Relaxed structures: Sc2InF7

In Sc2InF7, one Sc atom in 8 was replaced by Zr or Hf. All runs used one cell of 40 atoms, in which the atoms and the lattice relaxed.

Sc2InF7 (Cmmm), relaxed in r2SCAN+rVV10:
{"group": "Cmmm", "cell": {"a": 6.512, "b": 10.705, "c": 4.051}, "sites": [["F", "2a", 0, 0, 0], ["F", "4j", 0, 0.1986, 0.5], ["F", "8p", 0.189, 0.3536, 0], ["In", "2c", 0, 0.5, 0.5], ["Sc", "4i", 0, 0.1913, 0]]}

Zr substituting for Sc in Sc2InF7 (Cmmm), 1 in 8, spin-polarized, relaxed in r2SCAN:
40
Lattice="-6.5678 0 -4.0897 6.5678 0 -4.0897 0 -10.8171 -4.0897" pbc="T T T"
In 3.284 -10.769 -10.185
F 0 -8.672 -10.224
In 0 -5.453 -10.224
F 0.019 -10.802 -8.179
F 6.549 -10.802 -8.179
F -4.532 -9.225 -8.179
F -2.036 -9.225 -8.179
F 2.039 -9.235 -8.179
F 4.528 -9.235 -8.179
Sc -0.004 -8.75 -8.179
Sc -3.284 -7.48 -8.179
Sc 3.284 -7.49 -8.179
F -1.24 -7.005 -8.179
F 1.236 -7.015 -8.179
F 3.284 -5.463 -8.179
F -3.284 -5.432 -8.179
F -1.237 -3.802 -8.179
F 1.235 -3.811 -8.179
Sc -0.044 -2.04 -8.179
In 3.284 -10.769 -6.174
F -3.284 -3.301 -6.185
F 0 -8.672 -6.134
F -3.284 -7.573 -6.139
F 3.284 -7.573 -6.13
In 0 -5.453 -6.134
F 3.284 -3.301 -6.084
F 0 -2.131 -6.134
Sc 0.004 -8.75 -4.09
F -1.236 -7.015 -4.09
F 1.24 -7.005 -4.09
F -1.235 -3.811 -4.09
F 1.237 -3.802 -4.09
Sc 3.284 -3.357 -4.09
Zr -3.284 -3.315 -4.09
Sc 0.044 -2.04 -4.09
F -4.573 -1.559 -4.09
F -1.995 -1.559 -4.09
F 2.049 -1.575 -4.09
F 4.519 -1.575 -4.09
F 0 -2.131 -2.045

Zr substituting for Sc in Sc2InF7 (Cmmm), 1 in 8, spin-polarized, relaxed in PBEsol:
40
Lattice="-6.5617 0 -4.0727 6.5617 0 -4.0727 0 -10.7589 -4.0727" pbc="T T T"
F 0 -8.624 -10.182
In 0 -5.444 -10.182
In 3.281 -10.677 -10.13
F 0.004 -10.75 -8.145
F -4.524 -9.176 -8.145
F -2.037 -9.176 -8.145
F 2.038 -9.193 -8.145
F 4.523 -9.193 -8.145
Sc -0.009 -8.704 -8.145
Sc 3.281 -7.455 -8.145
Sc -3.281 -7.434 -8.145
F -1.235 -6.959 -8.145
F 1.244 -6.969 -8.145
F -3.281 -5.395 -8.145
F 3.281 -5.394 -8.145
F -1.238 -3.788 -8.145
F 1.247 -3.806 -8.145
Sc -0.048 -2.038 -8.145
In 3.281 -10.677 -6.161
F 0 -8.624 -6.109
F -3.281 -7.523 -6.111
F 3.281 -7.523 -6.107
In 0 -5.444 -6.109
F -3.281 -3.285 -6.13
F 3.281 -3.285 -6.088
F 0 -2.12 -6.109
F -0.004 -10.75 -4.073
Sc 0.009 -8.704 -4.073
F -1.244 -6.969 -4.073
F 1.235 -6.959 -4.073
F -1.247 -3.806 -4.073
F 1.238 -3.788 -4.073
Zr -3.281 -3.299 -4.073
Sc 3.281 -3.332 -4.073
Sc 0.048 -2.038 -4.073
F -4.54 -1.575 -4.073
F -2.022 -1.575 -4.073
F 2.05 -1.564 -4.073
F 4.512 -1.564 -4.073
F 0 -2.12 -2.036

Zr substituting for Sc in Sc2InF7 (Cmmm), 1 in 8, spin-polarized, relaxed in r2SCAN+rVV10:
40
Lattice="-6.5449 0 -4.0769 6.5449 0 -4.0769 0 -10.7478 -4.0769" pbc="T T T"
In 3.272 -10.702 -10.154
F 0 -8.608 -10.192
In 0 -5.418 -10.192
F 0.021 -10.734 -8.154
F 6.524 -10.734 -8.154
F -4.515 -9.175 -8.154
F -2.029 -9.175 -8.154
F 2.033 -9.183 -8.154
F 4.512 -9.183 -8.154
Sc -0.005 -8.691 -8.154
Sc -3.272 -7.436 -8.154
Sc 3.272 -7.447 -8.154
F -1.235 -6.953 -8.154
F 1.232 -6.96 -8.154
F -3.272 -5.398 -8.154
F 3.272 -5.422 -8.154
F -1.233 -3.789 -8.154
F 1.228 -3.79 -8.154
Sc -0.044 -2.032 -8.154
In 3.272 -10.702 -6.153
F -3.272 -3.274 -6.165
F 0 -8.608 -6.115
F -3.272 -7.533 -6.12
F 3.272 -7.533 -6.111
In 0 -5.418 -6.115
F 3.272 -3.274 -6.066
F 0 -2.125 -6.115
Sc 0.005 -8.691 -4.077
F -1.232 -6.96 -4.077
F 1.235 -6.953 -4.077
F -1.228 -3.79 -4.077
F 1.233 -3.789 -4.077
Zr -3.272 -3.287 -4.077
Sc 3.272 -3.333 -4.077
Sc 0.044 -2.032 -4.077
F 2.044 -1.559 -4.077
F 4.501 -1.559 -4.077
F -4.556 -1.536 -4.077
F -1.989 -1.536 -4.077
F 0 -2.125 -2.038

Zr substituting for Sc in Sc2InF7 (Cmmm), 1 in 8, spin-polarized, relaxed in HSE06:
40
Lattice="-6.5865 0 -4.1002 6.5865 0 -4.1002 0 -10.9276 -4.1002" pbc="T T T"
F 0 -8.782 -10.251
In 0 -5.498 -10.251
In 3.293 -10.916 -10.239
F 0.03 -10.91 -8.2
F 6.556 -10.91 -8.2
F -4.548 -9.303 -8.2
F -2.038 -9.303 -8.2
F 2.044 -9.307 -8.2
F 4.542 -9.307 -8.2
Sc 0 -8.847 -8.2
Sc -3.293 -7.553 -8.2
Sc 3.293 -7.568 -8.2
F -1.251 -7.097 -8.2
F 1.239 -7.109 -8.2
F -3.293 -5.49 -8.2
F 3.293 -5.548 -8.2
F -1.243 -3.822 -8.2
F 1.233 -3.818 -8.2
Sc -0.043 -2.048 -8.2
In 3.293 -10.916 -6.162
F 0 -8.782 -6.15
F -3.293 -7.635 -6.154
In 0 -5.498 -6.15
F -3.293 -3.346 -6.223
F 0 -2.125 -6.15
F 3.293 -7.635 -6.146
F 3.293 -3.346 -6.078
Sc 0 -8.847 -4.1
F -1.239 -7.109 -4.1
F 1.251 -7.097 -4.1
F -1.233 -3.818 -4.1
F 1.243 -3.822 -4.1
Zr -3.293 -3.354 -4.1
Sc 3.293 -3.405 -4.1
Sc 0.043 -2.048 -4.1
F -4.602 -1.569 -4.1
F -1.985 -1.569 -4.1
F 2.052 -1.613 -4.1
F 4.534 -1.613 -4.1
F 0 -2.125 -2.05

Hf substituting for Sc in Sc2InF7 (Cmmm), 1 in 8, relaxed in r2SCAN:
40
Lattice="-6.5716 0 -4.0839 6.5716 0 -4.0839 0 -10.8206 -4.0839" pbc="T T T"
F 0 -8.684 -10.21
In 0 -5.513 -10.21
In 3.286 -10.694 -10.146
F -4.527 -9.221 -8.168
F -2.045 -9.221 -8.168
F 2.044 -9.249 -8.168
F 4.527 -9.249 -8.168
Sc -0.014 -8.762 -8.168
Sc -3.286 -7.464 -8.168
Sc 3.286 -7.497 -8.168
F -1.234 -6.995 -8.168
F 1.257 -7.006 -8.168
F -1.242 -3.806 -8.168
F 1.278 -3.837 -8.168
Sc -0.054 -2.051 -8.168
In 3.286 -10.694 -6.189
F 0 -8.684 -6.126
F -3.286 -7.539 -6.123
F 3.286 -7.539 -6.128
In 0 -5.513 -6.126
F -3.286 -3.304 -6.105
F 3.286 -3.304 -6.147
F 0 -2.129 -6.126
Sc 0.014 -8.762 -4.084
F -1.257 -7.006 -4.084
F 1.234 -6.995 -4.084
F -3.286 -5.373 -4.084
F 3.286 -5.405 -4.084
F -1.278 -3.837 -4.084
F 1.242 -3.806 -4.084
Hf -3.286 -3.323 -4.084
Sc 3.286 -3.349 -4.084
Sc 0.054 -2.051 -4.084
F -4.515 -1.629 -4.084
F -2.057 -1.629 -4.084
F 2.058 -1.579 -4.084
F 4.513 -1.579 -4.084
F -6.558 -0.005 -4.084
F -0.013 -0.005 -4.084
F 0 -2.129 -2.042

Hf substituting for Sc in Sc2InF7 (Cmmm), 1 in 8, relaxed in PBEsol:
40
Lattice="-6.5653 0 -4.0688 6.5653 0 -4.0688 0 -10.7649 -4.0688" pbc="T T T"
F 0 -8.639 -10.172
In 0 -5.486 -10.172
In 3.283 -10.637 -10.115
F -4.523 -9.179 -8.138
F -2.043 -9.179 -8.138
F 2.042 -9.202 -8.138
F 4.523 -9.202 -8.138
Sc -0.013 -8.714 -8.138
Sc 3.283 -7.464 -8.138
Sc -3.283 -7.43 -8.138
F -1.234 -6.957 -8.138
F 1.256 -6.966 -8.138
F -1.24 -3.791 -8.138
F 1.274 -3.817 -8.138
Sc -0.057 -2.043 -8.138
In 3.283 -10.637 -6.16
F 0 -8.639 -6.103
F -3.283 -7.502 -6.101
F 3.283 -7.502 -6.106
In 0 -5.486 -6.103
F -3.283 -3.286 -6.086
F 3.283 -3.286 -6.12
F 0 -2.119 -6.103
Sc 0.013 -8.714 -4.069
F -1.256 -6.966 -4.069
F 1.234 -6.957 -4.069
F 3.283 -5.378 -4.069
F -3.283 -5.347 -4.069
F -1.274 -3.817 -4.069
F 1.24 -3.791 -4.069
Hf -3.283 -3.301 -4.069
Sc 3.283 -3.33 -4.069
Sc 0.057 -2.043 -4.069
F -4.51 -1.61 -4.069
F -2.055 -1.61 -4.069
F 2.058 -1.571 -4.069
F 4.508 -1.571 -4.069
F -6.555 -0.006 -4.069
F -0.01 -0.006 -4.069
F 0 -2.119 -2.034

Hf substituting for Sc in Sc2InF7 (Cmmm), 1 in 8, relaxed in r2SCAN+rVV10:
40
Lattice="-6.5439 0 -4.0719 6.5439 0 -4.0719 0 -10.7546 -4.0719" pbc="T T T"
F 0 -8.628 -10.18
In 0 -5.47 -10.18
In 3.272 -10.634 -10.12
F -4.506 -9.174 -8.144
F -2.037 -9.174 -8.144
F 2.036 -9.202 -8.144
F 4.507 -9.202 -8.144
Sc -0.014 -8.705 -8.144
Sc 3.272 -7.456 -8.144
Sc -3.272 -7.421 -8.144
F 1.251 -6.96 -8.144
F -1.228 -6.948 -8.144
F -1.236 -3.789 -8.144
F 1.268 -3.815 -8.144
Sc -0.053 -2.04 -8.144
In 3.272 -10.634 -6.168
F 0 -8.628 -6.108
F -3.272 -7.508 -6.105
F 3.272 -7.508 -6.11
In 0 -5.47 -6.108
F -3.272 -3.274 -6.089
F 3.272 -3.274 -6.127
F 0 -2.12 -6.108
Sc 0.014 -8.705 -4.072
F -1.251 -6.96 -4.072
F 1.228 -6.948 -4.072
F 3.272 -5.374 -4.072
F -3.272 -5.343 -4.072
F -1.268 -3.815 -4.072
F 1.236 -3.789 -4.072
Hf -3.272 -3.3 -4.072
Sc 3.272 -3.325 -4.072
Sc 0.053 -2.04 -4.072
F -4.497 -1.607 -4.072
F -2.047 -1.607 -4.072
F 2.051 -1.561 -4.072
F 4.493 -1.561 -4.072
F -6.531 -0.003 -4.072
F -0.013 -0.003 -4.072
F 0 -2.12 -2.036
